Relaxed structures: ScSe

The crystal structure of ScSe was changed from P63/mmc to rocksalt, zinc blende, P-6m2 or wurtzite. The composition was held, and the atoms and the lattice relaxed within each structure's symmetry.

ScSe (P63/mmc), relaxed in vdW-DF-cx (VASP):
{"group": "P6_3/mmc", "cell": {"a": 3.781, "c": 12.868}, "sites": [["Sc", "4f", "1/3", "2/3", 0.6173], ["Se", "2a", 0, 0, 0], ["Se", "2c", "1/3", "2/3", 0.25]]}

ScSe (P63/mmc), relaxed in MS-PBEl (VASP):
{"group": "P6_3/mmc", "cell": {"a": 3.834, "c": 13.043}, "sites": [["Sc", "4f", "1/3", "2/3", 0.6177], ["Se", "2a", 0, 0, 0], ["Se", "2c", "1/3", "2/3", 0.25]]}

ScSe (P63/mmc), relaxed in rSCAN (GPAW):
{"group": "P6_3/mmc", "cell": {"a": 3.816, "c": 12.884}, "sites": [["Sc", "4f", "1/3", "2/3", 0.6173], ["Se", "2a", 0, 0, 0], ["Se", "2c", "1/3", "2/3", 0.25]]}

ScSe (Fm-3m), relaxed in vdW-DF-cx (VASP):
{"group": "Fm-3m", "cell": {"a": 5.419}, "sites": [["Sc", "4a", 0, 0, 0], ["Se", "4b", 0, 0, 0.5]]}

ScSe (Fm-3m), relaxed in MS-PBEl (VASP):
{"group": "Fm-3m", "cell": {"a": 5.491}, "sites": [["Sc", "4a", 0, 0, 0], ["Se", "4b", 0, 0, 0.5]]}

ScSe (Fm-3m), relaxed in rSCAN (GPAW):
{"group": "Fm-3m", "cell": {"a": 5.456}, "sites": [["Sc", "4a", 0, 0, 0], ["Se", "4b", 0, 0, 0.5]]}

ScSe (F-43m), relaxed in r2SCAN (our DFT code):
{"group": "F-43m", "cell": {"a": 6.02}, "sites": [["Sc", "4a", 0, 0, 0], ["Se", "4d", 0.25, 0.25, 0.75]]}

ScSe (F-43m), relaxed in PBEsol (our DFT code):
{"group": "F-43m", "cell": {"a": 5.966}, "sites": [["Sc", "4a", 0, 0, 0], ["Se", "4d", 0.25, 0.25, 0.75]]}

ScSe (F-43m), relaxed in vdW-DF-cx (VASP):
{"group": "F-43m", "cell": {"a": 5.989}, "sites": [["Sc", "4a", 0, 0, 0], ["Se", "4d", 0.25, 0.25, 0.75]]}

ScSe (F-43m), relaxed in MS-PBEl (VASP):
{"group": "F-43m", "cell": {"a": 6.08}, "sites": [["Sc", "4a", 0, 0, 0], ["Se", "4d", 0.25, 0.25, 0.75]]}

ScSe (F-43m), relaxed in rSCAN (GPAW):
{"group": "F-43m", "cell": {"a": 6.013}, "sites": [["Sc", "4a", 0, 0, 0], ["Se", "4d", 0.25, 0.25, 0.75]]}

ScSe (P-6m2), relaxed in vdW-DF-cx (VASP):
{"group": "P-6m2", "cell": {"a": 3.625, "c": 3.537}, "sites": [["Sc", "1a", 0, 0, 0], ["Se", "1d", "1/3", "2/3", 0.5]]}

ScSe (P-6m2), relaxed in MS-PBEl (VASP):
{"group": "P-6m2", "cell": {"a": 3.682, "c": 3.578}, "sites": [["Sc", "1a", 0, 0, 0], ["Se", "1d", "1/3", "2/3", 0.5]]}

ScSe (P-6m2), relaxed in rSCAN (GPAW):
{"group": "P-6m2", "cell": {"a": 3.666, "c": 3.537}, "sites": [["Sc", "1a", 0, 0, 0], ["Se", "1d", "1/3", "2/3", 0.5]]}

ScSe (P63mc), unstable to distortion according to a learned potential, relaxed in r2SCAN (our DFT code):
{"group": "P6_3mc", "cell": {"a": 4.111, "c": 7.464}, "sites": [["Sc", "2b", "1/3", "2/3", 0.0118], ["Se", "2b", "1/3", "2/3", 0.3642]]}

ScSe (P63mc), unstable to distortion according to a learned potential, relaxed in PBEsol (our DFT code):
{"group": "P6_3mc", "cell": {"a": 3.963, "c": 7.654}, "sites": [["Sc", "2b", "1/3", "2/3", 0.0186], ["Se", "2b", "1/3", "2/3", 0.3574]]}

ScSe (P63mc), unstable to distortion according to a learned potential, relaxed in vdW-DF-cx (VASP):
{"group": "P6_3mc", "cell": {"a": 3.957, "c": 7.735}, "sites": [["Sc", "2b", "1/3", "2/3", 0.0197], ["Se", "2b", "1/3", "2/3", 0.3563]]}

ScSe (P63mc), unstable to distortion according to a learned potential, relaxed in MS-PBEl (VASP):
{"group": "P6_3mc", "cell": {"a": 4.086, "c": 7.709}, "sites": [["Sc", "2b", "1/3", "2/3", 0.0156], ["Se", "2b", "1/3", "2/3", 0.3604]]}

ScSe (P63mc), unstable to distortion according to a learned potential, relaxed in rSCAN (GPAW):
{"group": "P6_3mc", "cell": {"a": 4.091, "c": 7.493}, "sites": [["Sc", "2b", "1/3", "2/3", 0.013], ["Se", "2b", "1/3", "2/3", 0.363]]}
